Relaxed structures: In5Al2NP6

The amount of Cd in In5Al2NP6 was varied, by putting it in place of one In atom (site 1 of 5) in cells of 42, 28 and 14 atoms. In each cell the atoms and the lattice relaxed.

In5Al2NP6 (Cm), relaxed in PBEsol:
{"group": "Cm", "cell": {"a": 17.234, "b": 3.979, "c": 9.777, "beta": 111.53}, "sites": [["Al", "2a", 0.2913, 0, 0.8555], ["Al", "2a", 0.3559, 0.5, 0.5699], ["In", "2a", 0.0106, 0, 0.9892], ["In", "2a", 0.072, 0.5, 0.7441], ["In", "2a", 0.1452, 0, 0.4402], ["In", "2a", 0.1979, 0.5, 0.1182], ["In", "2a", 0.4247, 0, 0.2854], ["N", "2a", 0.0685, 0.5, 0.965], ["P", "2a", 0.0022, 0, 0.2437], ["P", "2a", 0.1497, 0, 0.7006], ["P", "2a", 0.2199, 0.5, 0.3914], ["P", "2a", 0.2801, 0, 0.0876], ["P", "2a", 0.3568, 0.5, 0.8131], ["P", "2a", 0.4254, 0, 0.5461]]}

Cd substituting for In (site 1 of 5) in In5Al2NP6 (Cm), 6.67% Cd, relaxed in r2SCAN:
42
Lattice="3.648 0 -9.1179 -8.6826 -5.9755 -0.0076 -8.6826 5.9755 -0.0076" pbc="T T T"
P -0.453 -1.991 -8.323
P -9.194 0 -8.328
P -0.453 1.991 -8.323
In -10.724 -2.018 -8.054
In -2.004 0 -8.064
In -10.724 2.018 -8.054
P -5.895 -1.985 -6.907
P -14.549 0 -6.919
P -5.895 1.985 -6.907
In -7.367 -4.008 -6.505
In -7.407 0 -6.519
In -7.367 4.008 -6.505
P -11.33 -1.985 -5.551
P -2.624 0 -5.573
P -11.33 1.985 -5.551
In -4.123 -1.983 -5.124
In -12.843 0 -5.101
In -4.123 1.983 -5.124
P -8.341 -3.979 -4.142
P -8.338 0 -4.141
P -8.341 3.979 -4.142
Al -9.631 -1.991 -3.911
Al -0.951 0 -3.9
Al -9.631 1.991 -3.911
P -4.98 -1.994 -2.755
P -4.98 1.994 -2.755
P -13.7 0 -2.722
In -6.486 0 -2.352
In -6.517 -3.963 -2.328
In -6.517 3.963 -2.328
P -10.504 -1.986 -1.702
P -1.816 0 -1.713
P -10.504 1.986 -1.702
Al -3.089 -1.973 -1.338
Al -11.8 0 -1.326
Al -3.089 1.973 -1.338
N -7.326 -3.865 -0.329
N -7.345 0 -0.334
N -7.326 3.865 -0.329
In -8.443 -1.975 -0.112
Cd -17.131 0 -0.137
In -8.443 1.975 -0.112

Cd substituting for In (site 1 of 5) in In5Al2NP6 (Cm), 6.67% Cd, relaxed in PBEsol:
42
Lattice="3.6336 0 -9.0803 -8.647 -5.9511 -0.007 -8.647 5.9511 -0.007" pbc="T T T"
P -0.455 -1.985 -8.284
P -9.159 0 -8.289
P -0.455 1.985 -8.284
In -10.683 -2.008 -8.021
In -1.997 0 -8.033
In -10.683 2.008 -8.021
P -5.872 -1.978 -6.88
P -14.485 0 -6.906
P -5.872 1.978 -6.88
In -7.335 -3.996 -6.478
In -7.377 0 -6.492
In -7.335 3.996 -6.478
P -2.618 0 -5.555
P -11.29 -1.975 -5.534
P -11.29 1.975 -5.534
In -4.109 -1.974 -5.1
In -12.798 0 -5.079
In -4.109 1.974 -5.1
P -8.299 -3.964 -4.127
P -8.297 0 -4.124
P -8.299 3.964 -4.127
Al -9.59 -1.983 -3.9
Al -0.946 0 -3.886
Al -9.59 1.983 -3.9
P -4.961 -1.987 -2.739
P -13.645 0 -2.709
P -4.961 1.987 -2.739
In -6.492 -3.949 -2.317
In -6.459 0 -2.34
In -6.492 3.949 -2.317
P -10.454 -1.979 -1.692
P -1.791 0 -1.695
P -10.454 1.979 -1.692
Al -3.07 -1.963 -1.329
Al -11.746 0 -1.318
Al -3.07 1.963 -1.329
N -7.307 -3.864 -0.325
N -7.32 0 -0.331
N -7.307 3.864 -0.325
In -8.407 -1.969 -0.11
Cd -17.053 0 -0.137
In -8.407 1.969 -0.11

Cd substituting for In (site 1 of 5) in In5Al2NP6 (Cm), 10% Cd, relaxed in r2SCAN:
28
Lattice="0.0001 -7.9072 -0.0014 8.7405 -1.9769 -0.005 -3.6852 3.9551 9.1374" pbc="T T T"
P 4.58 -7.909 0.795
P 4.635 -3.952 0.805
In 3.014 -5.907 1.061
In 3.011 -2.001 1.067
P -0.864 -3.962 2.223
P -0.846 0.009 2.205
In 6.353 -7.929 2.627
In 6.386 -3.931 2.64
P 2.417 -5.925 3.561
P 2.408 -1.98 3.572
In 0.886 -3.959 4.027
In 0.885 0.007 4.001
P 5.405 -3.955 4.995
P 5.404 0.002 4.999
Al 4.09 -5.929 5.239
Al 4.1 -1.977 5.23
P 0.021 -3.948 6.4
P 0.065 -0.004 6.377
In -1.506 -1.954 6.806
In -1.498 1.956 6.81
P 3.223 -5.923 7.423
P 3.229 -1.981 7.439
Al 1.928 -3.969 7.802
Al 1.948 0.018 7.8
N -2.308 -1.885 8.805
N -2.309 1.887 8.807
Cd -3.45 -3.952 9.004
In -3.44 0 9.03

Cd substituting for In (site 1 of 5) in In5Al2NP6 (Cm), 10% Cd, relaxed in PBEsol:
28
Lattice="0 -7.8677 -0.0021 8.7059 -1.9669 -0.0065 -3.672 3.9362 9.1023" pbc="T T T"
P 4.559 -7.869 0.795
P 4.612 -3.933 0.805
In 2.999 -5.879 1.055
In 2.996 -1.989 1.062
P -0.863 -3.942 2.211
P -0.838 0.01 2.18
In 6.327 -7.892 2.614
In 6.36 -3.908 2.628
P 2.402 -5.896 3.54
P 2.391 -1.969 3.551
In 0.877 -3.939 4.012
In 0.872 0.008 3.986
P 5.391 -3.935 4.972
P 5.391 0.003 4.977
Al 4.072 -5.899 5.214
Al 4.083 -1.967 5.205
P 0.021 -3.927 6.376
P 0.062 -0.003 6.355
In -1.502 -1.945 6.781
In -1.494 1.949 6.785
P 3.228 -5.893 7.405
P 3.222 -1.97 7.412
Al 1.925 -3.95 7.773
Al 1.945 0.021 7.772
N -2.311 -1.886 8.772
N -2.312 1.89 8.774
Cd -3.431 -3.931 8.969
In -3.428 0.001 8.996

Cd substituting for In (site 1 of 5) in In5Al2NP6 (Cm), 20% Cd, relaxed in r2SCAN:
14
Lattice="0 -3.9498 0 -8.7753 1.9749 0.0075 3.7029 0 -9.1313" pbc="T T T"
P -0.43 -1.975 -8.317
In -2.043 0 -8.071
P -5.942 -1.975 -6.912
In 1.326 -1.975 -6.48
P -2.652 0 -5.565
In -4.188 -1.975 -5.13
P 0.334 -1.975 -4.121
Al -0.982 0 -3.881
P -5.031 -1.975 -2.754
In -6.601 0 -2.313
P -1.849 0 -1.689
Al -3.127 -1.975 -1.336
N -7.356 0 -0.326
Cd -8.521 -1.975 -0.116

Cd substituting for In (site 1 of 5) in In5Al2NP6 (Cm), 20% Cd, relaxed in PBEsol:
14
Lattice="0 -3.9266 0 -8.7379 1.9633 0.0086 3.6883 0 -9.0938" pbc="T T T"
P -0.43 -1.963 -8.279
In -2.039 0 -8.038
P -5.911 -1.963 -6.901
In 1.322 -1.963 -6.454
P -2.646 0 -5.547
In -4.18 -1.963 -5.108
P 0.342 -1.963 -4.106
Al -0.979 0 -3.866
P -5.01 -1.963 -2.739
In -6.574 0 -2.299
P -1.819 0 -1.667
Al -3.107 -1.963 -1.328
N -7.341 0 -0.32
Cd -8.479 -1.963 -0.115
